Relaxed structures: CoAg2Sn2

Films of CoAg2Sn2 with (11-20) faces were cut to different thicknesses. Each has the bulk's composition, and bare surfaces. Indices refer to the conventional cell of the ordered crystal (P-6m2). The in-plane lattice was held at the bulk's, and all atoms relaxed.

The (11-20) surface of CoAg2Sn2 (P-6m2), 4.4 Å film, spin-polarized, relaxed in PBEsol (VASP):
10
Lattice="5.4191 0 0 0 7.6504 0 0 0 15.2087" pbc="T T F"
Sn 1.355 1.285 6.327
Sn 4.064 3.892 6.463
Ag 0.005 6.329 6.592
Ag 2.705 6.329 6.592
Co 1.355 3.84 6.677
Co 1.355 0.015 8.531
Ag 0.005 2.504 8.617
Ag 2.705 2.504 8.617
Sn 4.064 0.067 8.745
Sn 1.355 5.111 8.882

The (11-20) surface of CoAg2Sn2 (P-6m2), 6.6 Å film, relaxed in PBEsol (VASP):
15
Lattice="5.4191 0 0 0 7.6504 0 0 0 17.4175" pbc="T T F"
Sn 1.355 1.284 6.447
Sn 4.064 3.868 6.42
Co 1.355 3.779 6.586
Ag 0.002 6.348 6.559
Ag 2.707 6.348 6.559
Co 1.355 0.06 8.709
Sn 4.064 0.053 8.709
Ag 2.724 2.551 8.709
Ag 5.405 2.551 8.709
Sn 1.355 5.084 8.709
Co 1.355 3.779 10.831
Ag 0.002 6.348 10.859
Ag 2.707 6.348 10.859
Sn 1.355 1.284 10.97
Sn 4.064 3.868 10.997

The (11-20) surface of CoAg2Sn2 (P-6m2), 8.8 Å film, relaxed in PBEsol (VASP):
20
Lattice="5.4191 0 0 0 7.6504 0 0 0 19.6262" pbc="T T F"
Sn 1.355 1.315 6.423
Sn 4.064 3.859 6.425
Ag 0.008 6.331 6.54
Ag 2.702 6.331 6.54
Co 1.355 3.798 6.633
Co 1.355 0.018 8.641
Sn 4.064 0.025 8.663
Ag 2.727 2.556 8.723
Ag 5.402 2.556 8.723
Sn 1.355 5.087 8.766
Sn 1.355 1.262 10.86
Ag 2.727 6.382 10.903
Ag 5.402 6.382 10.903
Co 1.355 3.843 10.985
Sn 4.064 3.85 10.963
Co 1.355 7.624 12.993
Ag 0.008 2.506 13.087
Ag 2.702 2.506 13.087
Sn 4.064 0.033 13.202
Sn 1.355 5.14 13.203
